Relaxed structures: IrPtNi2Si4

In IrPtNi2Si4, one Ni atom in 8 (site 2 of 2) was replaced by Al or Ag. All runs used one cell of 32 atoms, in which the atoms and the lattice relaxed.

Al substituting for Ni (site 2 of 2) in IrPtNi2Si4 (Pm), 1 in 8, relaxed in PBEsol:
32
Lattice="-5.3078 0 -5.8452 5.3081 0 -5.8466 5.3079 -6.9474 -0.0007" pbc="T T T"
Ni 2.623 -5.195 -9.901
Ni 2.615 -1.797 -9.882
Si 0.995 0 -9.378
Si 0.898 -3.518 -9.307
Si 4.404 -5.132 -8.395
Si -0.904 -1.815 -8.395
Si 4.391 -1.731 -8.26
Pt 2.669 -3.491 -7.7
Pt -2.573 0 -7.593
Pt 2.606 0 -7.604
Ni 5.328 -3.519 -6.994
Ni 0.02 -3.428 -6.993
Al 0.027 0 -6.904
Si 1.671 -5.191 -6.334
Si 7.095 -5.111 -6.225
Si 1.787 -1.837 -6.225
Si 3.68 -3.53 -5.339
Si -1.628 -3.417 -5.338
Si 3.615 0 -5.313
Si -1.89 0 -5.191
Ir -0.053 -5.193 -4.803
Ir 5.255 -1.754 -4.804
Ir 5.28 -5.372 -4.744
Ir -0.028 -1.575 -4.743
Ni 2.623 -1.752 -4.055
Ni 2.615 -5.15 -4.036
Si 0.898 -3.429 -3.461
Si 0.96 0 -3.282
Si 4.391 -5.217 -2.414
Pt 2.669 -3.457 -1.855
Ni -0.008 0 -1.119
Si 1.671 -1.756 -0.489

Ag substituting for Ni (site 2 of 2) in IrPtNi2Si4 (Pm), 1 in 8, relaxed in PBEsol:
32
Lattice="-5.3071 0 -5.8171 5.3199 0 -5.8297 5.3135 -6.989 -0.0063" pbc="T T T"
Ni 2.634 -5.231 -9.876
Ni 2.644 -1.79 -9.859
Si 1.067 0 -9.385
Si 0.92 -3.484 -9.215
Si 4.364 -5.162 -8.337
Si -0.95 -1.827 -8.33
Si 4.425 -1.751 -8.233
Pt 2.684 -3.491 -7.656
Pt -2.64 0 -7.645
Pt 2.699 0 -7.63
Ni 5.334 -3.521 -6.954
Ni 0.02 -3.468 -6.947
Ag 0.025 0 -6.91
Si 1.688 -5.239 -6.309
Si 7.075 -5.185 -6.228
Si 1.761 -1.804 -6.222
Si -1.673 -3.48 -5.309
Si 3.641 -3.509 -5.316
Si 3.641 0 -5.29
Si -1.773 0 -5.174
Ir 5.282 -1.759 -4.755
Ir -0.031 -5.23 -4.748
Ir 5.286 -5.231 -4.694
Ir -0.028 -1.758 -4.687
Ni 2.628 -1.758 -4.053
Ni 2.637 -5.199 -4.035
Si 0.913 -3.505 -3.392
Si 0.909 0 -3.389
Si 4.418 -5.238 -2.41
Pt 2.678 -3.498 -1.832
Ni 0.006 0 -1.119
Si 1.682 -1.75 -0.486
